Relaxed structures: AuAg

The outermost plane of Ag on both faces of a (11-20) film of AuAg was replaced by Li, Pd or Cd. The film has 12 atoms in its cell. They relaxed, at the in-plane lattice that an earlier step gave it.

A (11-20) film of AuAg, about 9 Å thick ({110} on the underlying cubic axes), relaxed in PBE (VASP):
12
Lattice="5.0642 -0.0328 0 -1.6871 4.8227 0 0 0 20.3036" pbc="T T F"
Ag -0.844 2.411 6.511
Au 2.532 -0.016 6.652
Au 1.689 2.395 7.839
Ag 0 0 7.907
Ag -0.844 2.411 9.41
Au 2.532 -0.016 9.507
Au 1.689 2.395 10.797
Ag 0 0 10.893
Ag -0.844 2.411 12.397
Au 2.532 -0.016 12.465
Au 1.689 2.395 13.652
Ag 0 0 13.793

A (11-20) film of AuAg, about 9 Å thick ({110} on the underlying cubic axes), with Li for the outermost Ag, relaxed in PBE (VASP):
12
Lattice="5.0642 -0.0328 0 -1.6871 4.8227 0 0 0 20.3068" pbc="T T F"
Li -0.844 2.411 6.489
Au 2.532 -0.016 6.707
Au 1.689 2.395 7.8
Ag 0 0 7.937
Ag -0.844 2.411 9.377
Au 2.532 -0.016 9.526
Au 1.689 2.395 10.781
Ag 0 0 10.93
Ag -0.844 2.411 12.369
Au 2.532 -0.016 12.507
Au 1.689 2.395 13.6
Li 0 0 13.817

A (11-20) film of AuAg, about 9 Å thick ({110} on the underlying cubic axes), with Pd for the outermost Ag, relaxed in PBE (VASP):
12
Lattice="5.0642 -0.0328 0 -1.6871 4.8227 0 0 0 20.3068" pbc="T T F"
Au 2.532 -0.016 6.654
Pd -0.844 2.411 6.663
Ag 0 0 7.9
Au 1.689 2.395 7.864
Ag -0.844 2.411 9.414
Au 2.532 -0.016 9.483
Au 1.689 2.395 10.824
Ag 0 0 10.893
Au 2.532 -0.016 12.443
Ag -0.844 2.411 12.407
Pd 0 0 13.644
Au 1.689 2.395 13.653

A (11-20) film of AuAg, about 9 Å thick ({110} on the underlying cubic axes), with Cd for the outermost Ag, relaxed in PBE (VASP):
12
Lattice="5.0642 -0.0328 0 -1.6871 4.8227 0 0 0 20.3068" pbc="T T F"
Cd -0.844 2.411 6.397
Au 2.532 -0.016 6.635
Au 1.689 2.395 7.827
Ag 0 0 7.918
Ag -0.844 2.411 9.433
Au 2.532 -0.016 9.519
Au 1.689 2.395 10.788
Ag 0 0 10.874
Ag -0.844 2.411 12.389
Au 2.532 -0.016 12.48
Au 1.689 2.395 13.671
Cd 0 0 13.91
